Tetragonal VPt4Ni3 from first principles

The starting structure is a calculated one from the Alexandria database (agm003551345).

Method
Our DFT code relaxed the cell in r2SCAN, with our DFT code's soft PAW datasets, plane waves to 500 eV, Gaussian smearing of 0.1 eV. That geometry also served for PBEsol+SOC (VASP). A copy was also relaxed with PBEsol (our DFT code).

Computing times, on virtual CPUs of a shared AMD EPYC server
Method | k-points | One run
r2SCAN (our DFT code) | 9×9×9 | 2.3 min on 1 CPU
PBEsol (our DFT code) | 9×9×9 | 83 s on 1 CPU
PBEsol+SOC (VASP) | 9×9×9 | not given
r2SCAN+rVV10 (our DFT code) | 9×9×9 | 80 s on 2 CPUs
PBEsol+DMFT (w2dynamics) | 10×10×10 | not given
One run is the wall time to compute the 8-atom cell from scratch, at fixed geometry with those k-points, plus any analysis of its bands, orbitals and charges, which differs between methods. DMFT's k-points and times are for primitive cells, which can have fewer atoms, and one run covers its bands and all the iterations of its loop.

r2SCAN tends to overstate a metal's moments. Bulk VPt4Ni3 was computed with parallel spins. At its relaxed geometry under PBEsol, one antiparallel start ends within 15 meV per magnetic atom, so the true order is left open. That test may not hold for r2SCAN, which finds much larger moments.

Properties
Property | Method and value
Formation energy (eV/atom) | PBEsol gives −0.292
Spin moment per atom (μB) | PBEsol gives 0.14, PBEsol+SOC gives 0.12
Volume per atom (Å³) | PBEsol gives 13.02
Bulk modulus (GPa) | PBEsol gives 259

The hybrid HSE06 in our DFT code has no result, as its electronic state failed the program's own checks. Dynamical mean-field theory (PBEsol+DMFT in w2dynamics; U = 8.5 eV and J = 0.93 eV on Ni d; U = 4.9 eV and J = 0.64 eV on V d) describes the paramagnet at 600 K. Such results depend on U and J. The paramagnet is a Fermi liquid. It has a mass enhancement of 1.7 and no large unscreened d moment.

Stability
At 0 K, PBEsol finds no imaginary vibration at the zone centre, though the machine-learned potential SevenNet-l3i5 finds it unstable, with imaginary vibration in a supercell of 32 atoms (down to 37i cm⁻¹).

Structure
The crystal is tetragonal (I4/mmm). Its primitive cell in JSON:
{"lattice_angstrom": [[0.0, -3.8306, 0.0], [-3.8306, 0.0, 0.0], [1.9153, -1.9153, -7.2516]], "species": ["V", "Ni", "Ni", "Ni", "Pt", "Pt", "Pt", "Pt"], "fractional": [[0.0, 0.0, 0.0], [0.5, 0.5, 0.0], [0.2526, 0.7474, 0.4948], [0.7474, 0.2526, 0.5052], [0.6239, 0.8761, 0.7523], [0.3761, 0.1239, 0.2477], [0.1239, 0.3761, 0.7523], [0.8761, 0.6239, 0.2477]]}